Relaxed structures: IrPt3GeSi3

The amount of Ga in IrPt3GeSi3 was varied, by putting it in place of one Pt atom (next to 1 Ge, 2 Ir, 2 Pt and 5 Si) in cells of 32 and 16 atoms. In each cell the atoms and the lattice relaxed.

IrPt3GeSi3 (Pm), relaxed in LAK (VASP):
{"group": "Pm", "cell": {"a": 5.641, "b": 3.617, "c": 6.087, "beta": 90.57}, "sites": [["Ge", "1b", 0.8123, 0.5, 0.4136], ["Ir", "1a", 0.4856, 0, 0.3013], ["Pt", "1a", 0.9962, 0, 0.1841], ["Pt", "1b", 0.0171, 0.5, 0.8013], ["Pt", "1b", 0.508, 0.5, 0.7079], ["Si", "1a", 0.1838, 0, 0.5766], ["Si", "1a", 0.6689, 0, 0.9297], ["Si", "1b", 0.3279, 0.5, 0.0855]]}

Ga substituting for Pt (next to 1 Ge, 2 Ir, 2 Pt and 5 Si) in IrPt3GeSi3 (Pm), 8.33% Ga, relaxed in PBE (VASP):
32
Lattice="-5.6268 0 6.0391 5.6541 0 6.0645 -5.6404 7.3094 -0.0127" pbc="T T T"
Pt -2.753 1.827 1.772
Pt -2.828 5.49 1.776
Si -4.572 3.651 2.512
Si -4.665 7.224 2.554
Ge -1.036 1.827 3.563
Ge -6.718 5.458 3.55
Ge -1.077 5.506 3.563
Ir 2.76 0.035 4.2
Ir -2.865 3.665 4.197
Ir -8.505 7.299 4.185
Pt 0.033 3.66 4.936
Pt -5.608 7.305 4.923
Pt -5.626 3.677 4.971
Si -3.831 1.827 5.416
Si 1.862 1.827 5.534
Si -3.782 5.492 5.495
Si -7.478 3.66 6.498
Si -1.82 3.672 6.486
Si -7.461 7.292 6.473
Si -1.838 7.304 6.51
Pt 0.056 5.433 7.226
Pt -5.585 5.531 7.214
Pt -5.441 1.827 7.254
Pt 0.105 1.827 7.264
Pt -2.814 5.474 7.828
Ga -2.82 1.827 7.892
Si 1.082 0.004 8.577
Si -4.652 3.74 8.605
Ge -0.969 1.827 9.644
Ir -2.866 3.62 10.239
Pt -5.613 7.287 11.023
Si -3.769 5.472 11.547

Ga substituting for Pt (next to 1 Ge, 2 Ir, 2 Pt and 5 Si) in IrPt3GeSi3 (Pm), 8.33% Ga, relaxed in LAK (VASP):
32
Lattice="-5.635 0 6.0675 5.683 0 6.1124 -5.659 7.285 -0.0225" pbc="T T T"
Pt -2.705 1.821 1.749
Pt -2.813 5.449 1.765
Si -4.604 3.641 2.553
Si -4.656 7.213 2.588
Ge -6.731 5.443 3.541
Ge -1.02 1.821 3.559
Ge -1.072 5.484 3.563
Ir -2.899 3.665 4.218
Ir -8.558 7.263 4.196
Ir 2.746 0.015 4.26
Pt -5.659 7.278 4.938
Pt 0 3.649 4.961
Pt -5.671 3.66 4.988
Si -3.813 1.821 5.441
Si -3.791 5.469 5.548
Si 1.882 1.821 5.588
Si -7.521 3.646 6.495
Si -1.855 3.702 6.48
Si -7.514 7.225 6.458
Si -1.863 7.281 6.517
Pt -5.345 1.821 7.326
Pt 0.097 5.422 7.303
Pt -5.562 5.506 7.281
Pt 0.171 1.821 7.366
Ga -2.71 1.821 7.848
Pt -2.789 5.479 7.855
Si 1.079 0.001 8.666
Si -4.632 3.715 8.678
Ge -0.981 1.821 9.701
Ir -2.889 3.628 10.327
Pt -5.647 7.268 11.078
Si -3.767 5.459 11.638

Ga substituting for Pt (next to 1 Ge, 2 Ir, 2 Pt and 5 Si) in IrPt3GeSi3 (Pm), 16.7% Ga, relaxed in PBE (VASP):
16
Lattice="-5.6503 3.6882 -0.001 5.6503 3.6882 0.001 -0.0011 3.6882 -6.0258" pbc="T T T"
Si -1.843 7.342 -5.585
Si 3.807 7.411 -5.584
Pt 0.192 5.532 -4.827
Pt 0.014 9.22 -4.827
Pt -2.809 5.532 -4.264
Ga 2.797 5.532 -4.188
Si 0.984 3.614 -3.486
Si 0.984 7.45 -3.486
Ge -1.054 5.532 -2.495
Ge 4.605 5.532 -2.412
Ir -2.891 3.674 -1.863
Ir 2.76 3.702 -1.862
Pt 0.024 3.705 -1.081
Pt 0.024 7.359 -1.081
Si 1.846 1.844 -0.618
Si 1.851 5.532 -0.543

Ga substituting for Pt (next to 1 Ge, 2 Ir, 2 Pt and 5 Si) in IrPt3GeSi3 (Pm), 16.7% Ga, relaxed in LAK (VASP):
16
Lattice="-5.6729 3.6705 -0.0149 5.6729 3.6705 0.0149 -0.016 3.6705 -6.0565" pbc="T T T"
Si -1.909 7.304 -5.662
Si 3.764 7.378 -5.647
Pt 0.263 5.506 -4.817
Pt 0.032 9.176 -4.794
Pt -2.795 5.506 -4.324
Ga 2.847 5.506 -4.227
Si 0.979 3.607 -3.474
Si 0.979 7.404 -3.474
Ge -1.063 5.506 -2.541
Ge 4.622 5.506 -2.417
Ir -2.937 3.642 -1.883
Ir 2.736 3.699 -1.868
Pt -0.017 3.691 -1.087
Pt -0.017 7.32 -1.087
Si 1.884 1.835 -0.6
Si 1.849 5.506 -0.519
